Relaxed structures: Mg4Hf4Cu3AgIn4

In Mg4Hf4Cu3AgIn4, a fraction x of the Hf atoms was replaced by Zr. Every composition used one cell of 16 atoms with 4 of these sites, and the atoms and the lattice relaxed.

Mg4Hf3ZrCu3AgIn4 (R3m), relaxed in PBEsol (VASP):
{"group": "R3m", "cell": {"a": 9.465, "c": 11.587}, "sites": [["Ag", "3a", 0, 0, 0.2471], ["Cu", "9b", 0.1701, 0.3401, 0.5848], ["Hf", "9b", 0.0054, 0.5027, 0.4981], ["In", "3a", 0, 0, 0.7521], ["In", "9b", 0.0016, 0.5008, 0.7491], ["Mg", "3a", 0, 0, 0.9986], ["Mg", "9b", 0.1677, 0.3355, 0.3338], ["Zr", "3a", 0, 0, 0.5048]]}

Mg4Hf2Zr2Cu3AgIn4 (Cmm2), relaxed in PBEsol (VASP):
{"group": "Cmm2", "cell": {"a": 9.479, "b": 9.483, "c": 6.693}, "sites": [["Ag", "2b", 0, 0.5, 0.2436], ["Cu", "2a", 0, 0, 0.2383], ["Cu", "4c", 0.25, 0.25, 0.7612], ["Hf", "4e", 0, 0.2462, 0.9951], ["In", "2a", 0, 0, 0.754], ["In", "2b", 0, 0.5, 0.7515], ["In", "4c", 0.25, 0.25, 0.2465], ["Mg", "4d", 0.2487, 0, 0.9984], ["Mg", "4e", 0, 0.2484, 0.5013], ["Zr", "4d", 0.245, 0, 0.5039]]}

Mg4HfZr3Cu3AgIn4 (R3m), relaxed in PBEsol (VASP):
{"group": "R3m", "cell": {"a": 9.486, "c": 11.624}, "sites": [["Ag", "3a", 0, 0, 0.2471], ["Cu", "9b", 0.1707, 0.3414, 0.585], ["Hf", "3a", 0, 0, 0.9964], ["In", "3a", 0, 0, 0.7525], ["In", "9b", 0.0013, 0.5007, 0.7489], ["Mg", "3a", 0, 0, 0.5016], ["Mg", "9b", 0.0016, 0.5008, 0.4993], ["Zr", "9b", 0.17, 0.34, 0.3342]]}

Mg4Zr4Cu3AgIn4 (P-43m), relaxed in PBEsol (VASP):
{"group": "P-43m", "cell": {"a": 6.717}, "sites": [["Ag", "1b", 0.5, 0.5, 0.5], ["Cu", "3d", 0, 0, 0.5], ["In", "1a", 0, 0, 0], ["In", "3c", 0, 0.5, 0.5], ["Mg", "4e", 0.2487, 0.2487, 0.2487], ["Zr", "4e", 0.2455, 0.2455, 0.7545]]}
